Relaxed structures: Ti2Cu3Al3

In Ti2Cu3Al3, one Al atom in 12 (site 2 of 3) was replaced by In, Sn or Hg. All runs used one cell of 32 atoms, in which the atoms and the lattice relaxed.

In substituting for Al (site 2 of 3) in Ti2Cu3Al3 (Pmmm), 1 in 12, relaxed in r2SCAN:
{"group": "Fmmm", "cell": {"a": 7.853, "b": 15.217, "c": 15.338}, "sites": [["Al", "4b", 0, 0, 0.5], ["Al", "8c", 0, 0.25, 0.25], ["Al", "8h", 0, 0.2477, 0], ["Al", "8i", 0, 0, 0.2478], ["Al", "16j", 0.25, 0.25, 0.1255], ["Cu", "16m", 0, 0.126, 0.3745], ["Cu", "16m", 0, 0.1285, 0.1276], ["Cu", "16n", 0.2397, 0, 0.3727], ["In", "4a", 0, 0, 0], ["Ti", "16k", 0.25, 0.1246, 0.25], ["Ti", "16o", 0.2436, 0.1268, 0.5]]}

In substituting for Al (site 2 of 3) in Ti2Cu3Al3 (Pmmm), 1 in 12, relaxed in PBEsol:
{"group": "Fmmm", "cell": {"a": 7.828, "b": 15.085, "c": 15.309}, "sites": [["Al", "4a", 0, 0, 0], ["Al", "8c", 0, 0.25, 0.25], ["Al", "8h", 0, 0.2476, 0.5], ["Al", "8i", 0, 0, 0.2517], ["Al", "16j", 0.25, 0.25, 0.1254], ["Cu", "16m", 0, 0.125, 0.1255], ["Cu", "16m", 0, 0.1273, 0.3724], ["Cu", "16n", 0.2411, 0, 0.1272], ["In", "4b", 0, 0, 0.5], ["Ti", "16k", 0.25, 0.1248, 0.25], ["Ti", "16o", 0.2436, 0.1269, 0]]}

Sn substituting for Al (site 2 of 3) in Ti2Cu3Al3 (Pmmm), 1 in 12, relaxed in r2SCAN:
{"group": "Fmmm", "cell": {"a": 7.821, "b": 15.162, "c": 15.451}, "sites": [["Al", "4a", 0, 0, 0], ["Al", "8c", 0, 0.25, 0.25], ["Al", "8h", 0, 0.25, 0], ["Al", "8i", 0, 0, 0.2516], ["Al", "16j", 0.25, 0.25, 0.1251], ["Cu", "16m", 0, 0.1253, 0.1249], ["Cu", "16m", 0, 0.1287, 0.3715], ["Cu", "16n", 0.2406, 0, 0.1284], ["Sn", "4b", 0, 0, 0.5], ["Ti", "16k", 0.25, 0.125, 0.25], ["Ti", "16o", 0.2479, 0.1258, 0]]}

Sn substituting for Al (site 2 of 3) in Ti2Cu3Al3 (Pmmm), 1 in 12, relaxed in PBEsol:
{"group": "Fmmm", "cell": {"a": 7.796, "b": 15.046, "c": 15.404}, "sites": [["Al", "4b", 0, 0, 0.5], ["Al", "8c", 0, 0.25, 0.25], ["Al", "8h", 0, 0.25, 0], ["Al", "8i", 0, 0, 0.2486], ["Al", "16j", 0.25, 0.25, 0.1251], ["Cu", "16m", 0, 0.1244, 0.3751], ["Cu", "16m", 0, 0.1277, 0.1284], ["Cu", "16n", 0.2417, 0, 0.3717], ["Sn", "4a", 0, 0, 0], ["Ti", "16k", 0.25, 0.1252, 0.25], ["Ti", "16o", 0.2479, 0.1259, 0.5]]}

Hg substituting for Al (site 2 of 3) in Ti2Cu3Al3 (Pmmm), 1 in 12, relaxed in r2SCAN:
{"group": "Fmmm", "cell": {"a": 7.867, "b": 15.162, "c": 15.363}, "sites": [["Al", "4a", 0, 0, 0], ["Al", "8c", 0, 0.25, 0.25], ["Al", "8h", 0, 0.2473, 0.5], ["Al", "8i", 0, 0, 0.2526], ["Al", "16j", 0.25, 0.25, 0.1253], ["Cu", "16m", 0, 0.1265, 0.1253], ["Cu", "16m", 0, 0.1284, 0.3728], ["Cu", "16n", 0.237, 0, 0.1274], ["Hg", "4b", 0, 0, 0.5], ["Ti", "16k", 0.25, 0.1248, 0.25], ["Ti", "16o", 0.2432, 0.1263, 0]]}

Hg substituting for Al (site 2 of 3) in Ti2Cu3Al3 (Pmmm), 1 in 12, relaxed in PBEsol:
{"group": "Fmmm", "cell": {"a": 7.843, "b": 15.029, "c": 15.331}, "sites": [["Al", "4b", 0, 0, 0.5], ["Al", "8c", 0, 0.25, 0.25], ["Al", "8h", 0, 0.2471, 0], ["Al", "8i", 0, 0, 0.2483], ["Al", "16j", 0.25, 0.25, 0.1252], ["Cu", "16m", 0, 0.1254, 0.3747], ["Cu", "16m", 0, 0.1267, 0.1271], ["Cu", "16n", 0.2394, 0, 0.3728], ["Hg", "4a", 0, 0, 0], ["Ti", "16k", 0.25, 0.125, 0.25], ["Ti", "16o", 0.243, 0.1263, 0.5]]}
